Crystal record: Sr2Cu2Al (Immm)

This crystal was modelled from Sr2Zn2Al (Immm) by replacing Zn by Cu.

PBEsol: plane-wave DFT, gave the structure
HSE06: hybrid DFT, relaxed for itself

Computing times, on virtual CPUs of a shared AMD EPYC server
Method | k-points | One run
PBEsol | 10×10×10 | 42 s on 1 CPU
r2SCAN | 10×10×10 | 81 s on 1 CPU
HSE06 | 8×8×8 | 41 s on 8 CPUs
HSE12s | 8×8×8 | 43 s on 8 CPUs
One run is the wall time to compute the 5-atom cell from scratch, at fixed geometry with those k-points, plus any analysis of its bands, orbitals and charges, which differs between methods.

The plasma energy is the unscreened one, from the bands' slopes on the Fermi surface, which was sampled on a fine grid of its own, and not on the k-mesh. It is not the plasmon's energy, which is shifted by transitions between bands. Among metals that have been measured, Drude fits to optical data mostly come within 10% of such values for simple and noble metals. They are up to about 40% lower for transition metals and their compounds, and lower still for strongly correlated ones. The mean over directions is a root mean square. The product ρλ of resistivity and mean free path follows from the Fermi surface alone, which was sampled on a fine grid of its own, and not on the k-mesh. It assumes one mean free path λ for all electrons, and gives neither ρ nor λ by itself. The smaller it is, the less resistivity a thin film's or wire's surfaces add. As a guide to real films it is rough: among metals that have been measured, fits to resistivity against thickness match it for some, and are larger for most, at times tenfold. The mean over directions is a harmonic one. HSE06 tends to make a metal's bands too wide and its moments too large, so a GGA is often nearer to measurement.

{"space_group": "Immm (No. 71)", "abc_angstrom": [4.319, 5.84, 9.48], "angles": [90, 90, 90], "sites": [["Al", "2b", 0.5, 0, 0], ["Cu", "4g", 0, 0.2198, 0], ["Sr", "4i", 0, 0, 0.3105]]}

Formation energy (eV/atom): PBEsol gives −0.123, HSE06 gives −0.150
Volume per atom (Å³): PBEsol gives 23.91, HSE06 gives 25.78
Drude plasma energy (mean over directions), in eV: PBEsol gives 4.15
Resistivity times mean free path, ρλ (mean over directions), in 10⁻¹⁶ Ω m²: PBEsol gives 15.4

It has no band gap in PBEsol. It has none in HSE06 or HSE12s either.

At 0 K, PBEsol finds an imaginary vibration in a supercell of 320 atoms, which may only come from too few k-points, though HSE06 finds no imaginary vibration at the zone centre.